Computed properties of KMoSO (R3m)

KMoSO was built from NaMoSO (R3m; itself made from NaMoO2 by substitution) by replacing Na by K.

VASP relaxed the cell in PBEsol, with PBE PAW potentials (O, S, K_sv, Mo_sv), a 520 eV cutoff, Gaussian smearing of 0.1 eV.

Computing times, on virtual CPUs of a shared server
Method | k-points | One run
PBEsol (VASP) | 15×15×15 | 2.9 min on 2 CPUs
One run is the wall time to compute the 4-atom cell from scratch, at fixed geometry with those k-points, plus any analysis of its bands, orbitals and charges, which differs between methods.

The density of states is a broadened average over interpolated bands, and can be 20% or more from the value at the Fermi level itself. The formation energy's elemental references include the S8 molecule. The Fermi velocity is from interpolated bands, which at times puts it 10 to 20% too low.

Method | Formation energy (eV/atom) | Volume per atom (Å³) | Density of states at E_F (states/eV per atom) | Mean Fermi velocity (10⁵ m/s)
PBEsol | −1.093 | 15.26 | 0.44 | 4.4

It has no band gap in PBEsol, and the states at the Fermi level are mainly Mo d. The machine-learned potential MACE-MPA-0 has no result, as it relaxes the crystal to another structure.

The crystal is trigonal (R3m). Its primitive cell in fractional coordinates:
a, b, c = 3.144, 3.144, 7.357 Å; α, β, γ = 102.34°, 90°, 60°
O 0.7359 0.5281 0.7922
K 0.4841 0.0318 0.5478
S 0.2706 0.4587 0.1881
Mo 0.0093 0.9813 0.972